Relaxed structures: Zr3B4

Films of Zr3B4 were cut with (010) or (100) faces. Each has the bulk's composition, and bare surfaces. The in-plane lattice was held at the bulk's, and all atoms relaxed.

Zr3B4 (Immm), relaxed in r2SCAN+rVV10:
{"group": "Immm", "cell": {"a": 3.208, "b": 3.546, "c": 14.857}, "sites": [["B", "4i", 0, 0, 0.4376], ["B", "4j", 0, 0.5, 0.1256], ["Zr", "2a", 0, 0, 0], ["Zr", "4j", 0, 0.5, 0.3173]]}

The (010) surface of Zr3B4 (Immm), 8.8 Å film, relaxed in r2SCAN:
35
Lattice="14.8887 0 0 0 3.212 0 0 0 20.025" pbc="T T F"
Zr 4.746 0 6.471
Zr 10.143 0 6.471
Zr 7.444 1.606 6.545
B 0.913 1.606 6.588
B 13.976 1.606 6.588
B 1.765 0 6.669
B 13.124 0 6.669
B 6.508 0 8.222
B 8.381 0 8.222
Zr 2.763 1.606 8.174
B 5.569 1.606 8.224
B 9.319 1.606 8.224
Zr 12.126 1.606 8.174
Zr 0 0 8.298
B 1.887 0 10.012
Zr 4.746 0 10.012
Zr 10.143 0 10.012
B 13.002 0 10.012
B 0.971 1.606 10.012
Zr 7.444 1.606 10.012
B 13.918 1.606 10.012
Zr 0 0 11.727
B 6.508 0 11.803
B 8.381 0 11.803
B 5.569 1.606 11.801
B 9.319 1.606 11.801
Zr 2.763 1.606 11.851
Zr 12.126 1.606 11.851
B 1.765 0 13.356
B 13.124 0 13.356
B 0.913 1.606 13.437
B 13.976 1.606 13.437
Zr 7.444 1.606 13.48
Zr 4.746 0 13.554
Zr 10.143 0 13.554

The (010) surface of Zr3B4 (Immm), 8.8 Å film, relaxed in PBEsol:
35
Lattice="14.7833 0 0 0 3.1905 0 0 0 20.025" pbc="T T F"
Zr 4.711 0 6.515
Zr 10.073 0 6.515
B 0.911 1.595 6.626
Zr 7.392 1.595 6.581
B 13.872 1.595 6.626
B 1.76 0 6.7
B 13.023 0 6.7
B 6.463 0 8.246
B 8.32 0 8.246
Zr 2.749 1.595 8.195
B 5.529 1.595 8.245
B 9.254 1.595 8.245
Zr 12.035 1.595 8.195
Zr 0 0 8.313
B 1.881 0 10.012
Zr 4.704 0 10.012
Zr 10.08 0 10.012
B 12.902 0 10.012
B 0.965 1.595 10.012
Zr 7.392 1.595 10.012
B 13.819 1.595 10.012
Zr 0 0 11.712
B 6.463 0 11.779
B 8.32 0 11.779
Zr 2.749 1.595 11.83
B 5.529 1.595 11.78
B 9.254 1.595 11.78
Zr 12.035 1.595 11.83
B 1.76 0 13.325
B 13.023 0 13.325
B 0.911 1.595 13.399
Zr 7.392 1.595 13.444
B 13.872 1.595 13.399
Zr 4.711 0 13.51
Zr 10.073 0 13.51

The (100) surface of Zr3B4 (Immm), 8.0 Å film, relaxed in r2SCAN:
35
Lattice="3.5526 0 0 0 14.8887 0 0 0 19.3808" pbc="T T F"
Zr 0 2.574 6.372
Zr 1.776 7.444 6.423
Zr 0 12.314 6.372
B 1.776 0.896 6.611
B 0 5.625 6.621
B 0 9.264 6.621
B 1.776 13.993 6.611
Zr 1.776 4.692 8.009
Zr 1.776 10.197 8.009
Zr 0 0 8.068
B 1.776 1.896 8.091
B 0 6.528 8.109
B 0 8.361 8.109
B 1.776 12.992 8.091
B 1.776 0.955 9.69
Zr 0 2.728 9.69
B 0 5.556 9.69
Zr 1.776 7.444 9.69
B 0 9.333 9.69
Zr 0 12.161 9.69
B 1.776 13.934 9.69
Zr 0 0 11.313
B 1.776 1.896 11.289
B 0 6.528 11.272
B 0 8.361 11.272
B 1.776 12.992 11.289
Zr 1.776 4.692 11.372
Zr 1.776 10.197 11.372
B 1.776 0.896 12.77
B 0 5.625 12.76
B 0 9.264 12.76
B 1.776 13.993 12.77
Zr 0 2.574 13.008
Zr 1.776 7.444 12.958
Zr 0 12.314 13.008

The (100) surface of Zr3B4 (Immm), 8.0 Å film, relaxed in PBEsol:
35
Lattice="3.5125 0 0 0 14.7833 0 0 0 19.3808" pbc="T T F"
Zr 0 2.583 6.394
Zr 0 12.201 6.394
Zr 1.756 7.392 6.457
B 1.756 0.889 6.632
B 0 5.573 6.639
B 0 9.211 6.639
B 1.756 13.894 6.632
Zr 1.756 4.651 8.021
Zr 1.756 10.132 8.021
Zr 0 0 8.08
B 1.756 1.89 8.099
B 0 6.48 8.118
B 0 8.303 8.118
B 1.756 12.893 8.099
B 1.756 0.947 9.69
Zr 0 2.712 9.69
B 0 5.508 9.69
Zr 1.756 7.392 9.69
B 0 9.275 9.69
Zr 0 12.071 9.69
B 1.756 13.837 9.69
Zr 0 0 11.301
B 1.756 1.89 11.282
B 0 6.48 11.263
B 0 8.303 11.263
B 1.756 12.893 11.282
Zr 1.756 4.651 11.36
Zr 1.756 10.132 11.36
B 1.756 0.889 12.749
B 0 5.573 12.742
B 0 9.211 12.742
B 1.756 13.894 12.749
Zr 1.756 7.392 12.924
Zr 0 2.583 12.987
Zr 0 12.201 12.987

The (100) surface of Zr3B4 (Immm), 8.0 Å film, relaxed in r2SCAN+rVV10:
35
Lattice="3.5452 0 0 0 14.8592 0 0 0 19.3808" pbc="T T F"
Zr 0 2.578 6.372
Zr 1.773 7.43 6.425
Zr 0 12.281 6.372
B 1.773 0.894 6.611
B 0 5.607 6.622
B 0 9.252 6.622
B 1.773 13.965 6.611
Zr 1.773 4.68 8.014
Zr 1.773 10.179 8.014
Zr 0 0 8.07
B 1.773 1.896 8.091
B 0 6.514 8.109
B 0 8.345 8.109
B 1.773 12.963 8.091
B 1.773 0.952 9.69
Zr 0 2.725 9.69
B 0 5.541 9.69
Zr 1.773 7.43 9.69
B 0 9.318 9.69
Zr 0 12.135 9.69
B 1.773 13.907 9.69
Zr 0 0 11.311
B 1.773 1.896 11.289
B 0 6.514 11.272
B 0 8.345 11.272
B 1.773 12.963 11.289
Zr 1.773 4.68 11.367
Zr 1.773 10.179 11.367
B 1.773 0.894 12.769
B 0 5.607 12.759
B 0 9.252 12.759
B 1.773 13.965 12.769
Zr 0 2.578 13.009
Zr 1.773 7.43 12.956
Zr 0 12.281 13.009
